Relaxed structures: Au5SiSb

In Au5SiSb, every Si atom was replaced by Ga or Ge. Each began in the structure of Au5SiSb, and the atoms and the lattice relaxed within its symmetry.

Au5SiSb (P4/mmm), relaxed in vdW-DF2 (VASP):
{"group": "P4/mmm", "cell": {"a": 4.579, "c": 7.338}, "sites": [["Au", "1a", 0, 0, 0], ["Au", "4i", 0, 0.5, 0.2967], ["Sb", "1c", 0.5, 0.5, 0], ["Si", "1b", 0, 0, 0.5]]}

Au5SiSb (P4/mmm), relaxed in LDA (Quantum ESPRESSO):
{"group": "P4/mmm", "cell": {"a": 4.255, "c": 6.905}, "sites": [["Au", "1a", 0, 0, 0], ["Au", "4i", 0, 0.5, 0.2964], ["Sb", "1c", 0.5, 0.5, 0], ["Si", "1b", 0, 0, 0.5]]}

Au5GaSb (P4/mmm), relaxed in vdW-DF2 (VASP):
{"group": "P4/mmm", "cell": {"a": 4.627, "c": 7.356}, "sites": [["Au", "1a", 0, 0, 0], ["Au", "4i", 0, 0.5, 0.2917], ["Ga", "1b", 0, 0, 0.5], ["Sb", "1c", 0.5, 0.5, 0]]}

Au5GaSb (P4/mmm), relaxed in r2SCAN (our DFT code):
{"group": "P4/mmm", "cell": {"a": 4.393, "c": 6.953}, "sites": [["Au", "1a", 0, 0, 0], ["Au", "4i", 0, 0.5, 0.2927], ["Ga", "1b", 0, 0, 0.5], ["Sb", "1c", 0.5, 0.5, 0]]}

Au5GeSb (P4/mmm), relaxed in vdW-DF2 (VASP):
{"group": "P4/mmm", "cell": {"a": 4.796, "c": 7.025}, "sites": [["Au", "1a", 0, 0, 0], ["Au", "4i", 0, 0.5, 0.2815], ["Ge", "1b", 0, 0, 0.5], ["Sb", "1c", 0.5, 0.5, 0]]}

Au5GeSb (P4/mmm), relaxed in LDA (Quantum ESPRESSO):
{"group": "P4/mmm", "cell": {"a": 4.366, "c": 6.774}, "sites": [["Au", "1a", 0, 0, 0], ["Au", "4i", 0, 0.5, 0.2865], ["Ge", "1b", 0, 0, 0.5], ["Sb", "1c", 0.5, 0.5, 0]]}

Au5GeSb (P4/mmm), relaxed in r2SCAN (our DFT code):
{"group": "P4/mmm", "cell": {"a": 4.457, "c": 6.871}, "sites": [["Au", "1a", 0, 0, 0], ["Au", "4i", 0, 0.5, 0.287], ["Ge", "1b", 0, 0, 0.5], ["Sb", "1c", 0.5, 0.5, 0]]}
